Relaxed structures: Pt7Al

One point defect at a time was put into Pt7Al: Al vacancy; Pt vacancy (next to 12 Pt); Pt vacancy (next to 2 Al and 10 Pt). The perfect cell has 32 atoms. Its lattice was held, and the atoms relaxed.

Pt7Al (Fm-3m), relaxed in SOGGA (VASP):
{"group": "Fm-3m", "cell": {"a": 7.768}, "sites": [["Al", "4b", 0, 0, 0.5], ["Pt", "4a", 0, 0, 0], ["Pt", "24d", 0, 0.25, 0.25]]}

Pt7Al (Fm-3m), relaxed in PBEsol+SOC (our DFT code):
{"group": "Fm-3m", "cell": {"a": 7.8}, "sites": [["Al", "4b", 0, 0, 0.5], ["Pt", "4a", 0, 0, 0], ["Pt", "24d", 0, 0.25, 0.25]]}

A neutral Al vacancy in Pt7Al (Fm-3m), 32-atom cell, relaxed in r2SCAN (our DFT code):
{"group": "Pm-3m", "cell": {"a": 7.839}, "sites": [["Al", "3d", 0, 0, 0.5], ["Pt", "1a", 0, 0, 0], ["Pt", "3c", 0, 0.5, 0.5], ["Pt", "12i", 0, 0.2504, 0.2504], ["Pt", "12j", 0.25, 0.25, 0.5]]}

A neutral Al vacancy in Pt7Al (Fm-3m), 32-atom cell, relaxed in PBEsol (VASP):
{"group": "Pm-3m", "cell": {"a": 7.798}, "sites": [["Al", "3d", 0, 0, 0.5], ["Pt", "1a", 0, 0, 0], ["Pt", "3c", 0, 0.5, 0.5], ["Pt", "12i", 0, 0.2505, 0.2505], ["Pt", "12j", 0.2506, 0.2506, 0.5]]}

A neutral Al vacancy in Pt7Al (Fm-3m), 32-atom cell, relaxed in SOGGA (VASP):
{"group": "Pm-3m", "cell": {"a": 7.768}, "sites": [["Al", "3d", 0, 0, 0.5], ["Pt", "1a", 0, 0, 0], ["Pt", "3c", 0, 0.5, 0.5], ["Pt", "12i", 0, 0.2505, 0.2505], ["Pt", "12j", 0.2508, 0.2508, 0.5]]}

A neutral Al vacancy in Pt7Al (Fm-3m), 32-atom cell, relaxed in PBEsol+SOC (our DFT code):
{"group": "Pm-3m", "cell": {"a": 7.8}, "sites": [["Al", "3d", 0, 0, 0.5], ["Pt", "1a", 0, 0, 0], ["Pt", "3c", 0, 0.5, 0.5], ["Pt", "12i", 0, 0.2505, 0.2505], ["Pt", "12j", 0.2507, 0.2507, 0.5]]}

A neutral Pt vacancy (next to 12 Pt) in Pt7Al (Fm-3m), 32-atom cell, relaxed in r2SCAN (our DFT code):
{"group": "Pm-3m", "cell": {"a": 7.839}, "sites": [["Al", "1b", 0.5, 0.5, 0.5], ["Al", "3d", 0, 0, 0.5], ["Pt", "3c", 0, 0.5, 0.5], ["Pt", "12i", 0, 0.2444, 0.2444], ["Pt", "12j", 0.2475, 0.2475, 0.5]]}

A neutral Pt vacancy (next to 12 Pt) in Pt7Al (Fm-3m), 32-atom cell, relaxed in PBEsol (VASP):
{"group": "Pm-3m", "cell": {"a": 7.798}, "sites": [["Al", "1b", 0.5, 0.5, 0.5], ["Al", "3d", 0, 0, 0.5], ["Pt", "3c", 0, 0.5, 0.5], ["Pt", "12i", 0, 0.2448, 0.2448], ["Pt", "12j", 0.2477, 0.2477, 0.5]]}

A neutral Pt vacancy (next to 12 Pt) in Pt7Al (Fm-3m), 32-atom cell, relaxed in SOGGA (VASP):
{"group": "Pm-3m", "cell": {"a": 7.768}, "sites": [["Al", "1b", 0.5, 0.5, 0.5], ["Al", "3d", 0, 0, 0.5], ["Pt", "3c", 0, 0.5, 0.5], ["Pt", "12i", 0, 0.2449, 0.2449], ["Pt", "12j", 0.2478, 0.2478, 0.5]]}

A neutral Pt vacancy (next to 12 Pt) in Pt7Al (Fm-3m), 32-atom cell, relaxed in PBEsol+SOC (our DFT code):
{"group": "Pm-3m", "cell": {"a": 7.8}, "sites": [["Al", "1b", 0.5, 0.5, 0.5], ["Al", "3d", 0, 0, 0.5], ["Pt", "3c", 0, 0.5, 0.5], ["Pt", "12i", 0, 0.2453, 0.2453], ["Pt", "12j", 0.2479, 0.2479, 0.5]]}

A neutral Pt vacancy (next to 2 Al and 10 Pt) in Pt7Al (Fm-3m), 32-atom cell, relaxed in r2SCAN (our DFT code):
{"group": "Cmmm", "cell": {"a": 11.085, "b": 11.085, "c": 7.839}, "sites": [["Al", "4g", 0.2458, 0, 0], ["Al", "4j", 0, 0.2511, 0.5], ["Pt", "2b", 0, 0.5, 0], ["Pt", "2c", 0, 0.5, 0.5], ["Pt", "2d", 0, 0, 0.5], ["Pt", "4e", 0.25, 0.25, 0], ["Pt", "4f", 0.25, 0.25, 0.5], ["Pt", "4h", 0.2479, 0, 0.5], ["Pt", "4i", 0, 0.2421, 0], ["Pt", "16r", 0.1237, 0.1208, 0.2423], ["Pt", "16r", 0.1247, 0.373, 0.2495]]}

A neutral Pt vacancy (next to 2 Al and 10 Pt) in Pt7Al (Fm-3m), 32-atom cell, relaxed in PBEsol (VASP):
{"group": "Cmmm", "cell": {"a": 11.028, "b": 11.028, "c": 7.798}, "sites": [["Al", "4g", 0.2448, 0, 0], ["Al", "4j", 0, 0.2505, 0.5], ["Pt", "2b", 0, 0.5, 0], ["Pt", "2c", 0, 0.5, 0.5], ["Pt", "2d", 0, 0, 0.5], ["Pt", "4e", 0.25, 0.25, 0], ["Pt", "4f", 0.25, 0.25, 0.5], ["Pt", "4h", 0.2483, 0, 0.5], ["Pt", "4i", 0, 0.2429, 0], ["Pt", "16r", 0.1236, 0.1213, 0.2433], ["Pt", "16r", 0.1248, 0.3734, 0.2493]]}

A neutral Pt vacancy (next to 2 Al and 10 Pt) in Pt7Al (Fm-3m), 32-atom cell, relaxed in SOGGA (VASP):
{"group": "Cmmm", "cell": {"a": 10.986, "b": 10.986, "c": 7.768}, "sites": [["Al", "4g", 0.2453, 0, 0], ["Al", "4j", 0, 0.2502, 0.5], ["Pt", "2b", 0, 0.5, 0], ["Pt", "2c", 0, 0.5, 0.5], ["Pt", "2d", 0, 0, 0.5], ["Pt", "4e", 0.25, 0.25, 0], ["Pt", "4f", 0.25, 0.25, 0.5], ["Pt", "4h", 0.2484, 0, 0.5], ["Pt", "4i", 0, 0.2429, 0], ["Pt", "16r", 0.1236, 0.1214, 0.2436], ["Pt", "16r", 0.1248, 0.3735, 0.2492]]}

A neutral Pt vacancy (next to 2 Al and 10 Pt) in Pt7Al (Fm-3m), 32-atom cell, relaxed in PBEsol+SOC (our DFT code):
{"group": "Cmmm", "cell": {"a": 11.031, "b": 11.031, "c": 7.8}, "sites": [["Al", "4g", 0.2452, 0, 0], ["Al", "4j", 0, 0.2506, 0.5], ["Pt", "2b", 0, 0.5, 0], ["Pt", "2c", 0, 0.5, 0.5], ["Pt", "2d", 0, 0, 0.5], ["Pt", "4e", 0.25, 0.25, 0], ["Pt", "4f", 0.25, 0.25, 0.5], ["Pt", "4h", 0.2483, 0, 0.5], ["Pt", "4i", 0, 0.243, 0], ["Pt", "16r", 0.1236, 0.1215, 0.2437], ["Pt", "16r", 0.1248, 0.3735, 0.2493]]}
